Relaxed structures: SiGe2N4

In SiGe2N4, every N atom was replaced by P, As or Sb. Each began in the structure of SiGe2N4, and the atoms and the lattice relaxed within its symmetry.

SiGe2P4 (P21/m), unstable to distortion according to a learned potential, relaxed in LDA (SIESTA):
{"group": "P2_1/m", "cell": {"a": 9.693, "b": 3.765, "c": 9.787, "beta": 118.74}, "sites": [["Ge", "2e", 0.2084, 0.25, 0.8244], ["Ge", "2e", 0.3955, 0.75, 0.2193], ["P", "2e", 0.0464, 0.75, 0.3953], ["P", "2e", 0.3292, 0.25, 0.6668], ["P", "2e", 0.361, 0.75, 0.9622], ["P", "2e", 0.3989, 0.25, 0.3674], ["Si", "2e", 0.1869, 0.25, 0.4072]]}

SiGe2Sb4 (P21/m), unstable to distortion according to a learned potential, relaxed in r2SCAN (VASP):
{"group": "P2_1/m", "cell": {"a": 11.073, "b": 4.134, "c": 11.159, "beta": 114.68}, "sites": [["Ge", "2e", 0.1835, 0.25, 0.8315], ["Ge", "2e", 0.4042, 0.75, 0.2091], ["Sb", "2e", 0.0564, 0.75, 0.407], ["Sb", "2e", 0.326, 0.25, 0.683], ["Sb", "2e", 0.3577, 0.75, 0.948], ["Sb", "2e", 0.4185, 0.25, 0.3695], ["Si", "2e", 0.2086, 0.25, 0.4226]]}

SiGe2Sb4 (P21/m), unstable to distortion according to a learned potential, relaxed in LDA (SIESTA):
{"group": "P2_1/m", "cell": {"a": 10.823, "b": 4.095, "c": 11.051, "beta": 114.11}, "sites": [["Ge", "2e", 0.1755, 0.25, 0.8365], ["Ge", "2e", 0.3994, 0.75, 0.2052], ["Sb", "2e", 0.0537, 0.75, 0.4101], ["Sb", "2e", 0.3255, 0.25, 0.6881], ["Sb", "2e", 0.36, 0.75, 0.9428], ["Sb", "2e", 0.4255, 0.25, 0.3731], ["Si", "2e", 0.2112, 0.25, 0.4267]]}
